Computed properties of Zr3Ta5N6 (C2/m)

This crystal was modelled from Nb4N3 (I4/mmm) by replacing 62.5% of the Nb by Ta in an ordered pattern, then replacing Nb by Zr.

How was it computed?
Structure relaxed by r2SCAN in a DFT program. Relaxed separately: the hybrid HSE12+SOC and PBEsol.

Computing times, on virtual CPUs of a shared AMD EPYC server
Method | k-points | One run
r2SCAN | 6×6×5 | 89 s on 1 CPU
PBEsol | 6×6×5 | 55 s on 1 CPU
r2SCAN+SOC | 6×6×5 | 97 s on 2 CPUs
HSE12+SOC | 6×6×5 | 11 min on 16 CPUs
One run is the wall time to compute the 14-atom cell from scratch, at fixed geometry with those k-points, plus any analysis of its bands, orbitals and charges, which differs between methods.

HSE12+SOC tends to make a metal's bands too wide and its moments too large, so a GGA is often nearer to measurement. HSE12 is a refit of the screened hybrid HSE06, with more exact exchange. The density of states is a broadened average over interpolated bands, and can be 20% or more from the value at the Fermi level itself.

Where are the atoms?
data_Zr3Ta5N6
_symmetry_space_group_name_H-M 'C2/m'
_symmetry_Int_Tables_number 12
_cell_length_a 6.259
_cell_length_b 8.917
_cell_length_c 6.254
_cell_angle_alpha 90
_cell_angle_beta 90.68
_cell_angle_gamma 90
loop_
_atom_site_label
_atom_site_fract_x
_atom_site_fract_y
_atom_site_fract_z
N1 0.2445 0 0.2448
N2 0 0.2452 0
N3 0 0.2495 0.5
Ta1 0 0 0
Zr1 0 0.5 0.5
Zr2 0 0.5 0
Zr3 0 0 0.5
Ta2 0.2535 0.2465 0.2487

What does the calculation predict?
Property | Method and value
Formation energy (eV/atom) | r2SCAN gives −1.201, PBEsol gives −1.248
Volume per atom (Å³) | r2SCAN gives 12.47, HSE12+SOC gives 12.28, PBEsol gives 12.26
Bulk modulus (GPa) | r2SCAN gives 279, PBEsol gives 281
Density of states within 0.4 eV of E_F (states/eV per atom) | r2SCAN gives 0.42, HSE12+SOC gives 0.30, PBEsol gives 0.44
Shear modulus (GPa) | r2SCAN gives 122, PBEsol gives 131

It has no band gap in r2SCAN, and the states at the Fermi level are mainly Ta d and Zr d. It has none in HSE12+SOC either.

What is known of its stability?
At 0 K, PBEsol finds no imaginary vibration at the zone centre.